Relaxed structures: MoSiC2

The amount of P in MoSiC2 was varied, by putting it in place of one C atom (site 6 of 6) in cells of 48 and 12 atoms. In each cell the atoms and the lattice relaxed.

P substituting for C (site 6 of 6) in MoSiC2 (P3m1), 4.17% P, relaxed in PBEsol (VASP):
{"group": "P3m1", "cell": {"a": 6.207, "c": 16.836}, "sites": [["C", "1a", 0, 0, 0.3006], ["C", "1b", "1/3", "2/3", 0.1164], ["C", "1b", "1/3", "2/3", 0.6267], ["C", "1c", "2/3", "1/3", 0.4488], ["C", "1c", "2/3", "1/3", 0.782], ["C", "3d", 0.0003, 0.5002, 0.3014], ["C", "3d", 0.0018, 0.5009, 0.9655], ["C", "3d", 0.1648, 0.3296, 0.4498], ["C", "3d", 0.1771, 0.3542, 0.7765], ["C", "3d", 0.3351, 0.1675, 0.6298], ["C", "3d", 0.339, 0.1695, 0.1197], ["Mo", "1a", 0, 0, 0.1742], ["Mo", "1a", 0, 0, 0.8154], ["Mo", "1b", "1/3", "2/3", 0.5029], ["Mo", "3d", 0.0012, 0.5006, 0.8393], ["Mo", "3d", 0.0062, 0.5031, 0.1753], ["Mo", "3d", 0.3363, 0.1681, 0.5044], ["P", "1a", 0, 0, 0.9524], ["Si", "1b", "1/3", "2/3", 0.0002], ["Si", "1c", "2/3", "1/3", 0.3331], ["Si", "1c", "2/3", "1/3", 0.6676], ["Si", "3d", 0.1665, 0.3329, 0.3333], ["Si", "3d", 0.1674, 0.3348, 0.6622], ["Si", "3d", 0.3635, 0.1818, 0.0078]]}

P substituting for C (site 6 of 6) in MoSiC2 (P3m1), 16.7% P, relaxed in PBEsol (VASP):
12
Lattice="1.5624 -2.7062 0 -3.1249 0 0 0 0 -17.4917" pbc="T T T"
P -1.562 -0.902 -16.676
Mo -1.562 -0.902 -14.321
C 0 -1.804 -13.361
Si 0 -1.804 -11.458
C 0 0 -10.863
Mo 0 0 -8.772
C 0 -1.804 -7.882
Si 0 -1.804 -5.911
C -1.562 -0.902 -5.388
Mo -1.562 -0.902 -3.259
C 0 0 -2.291
Si 0 0 -0.462
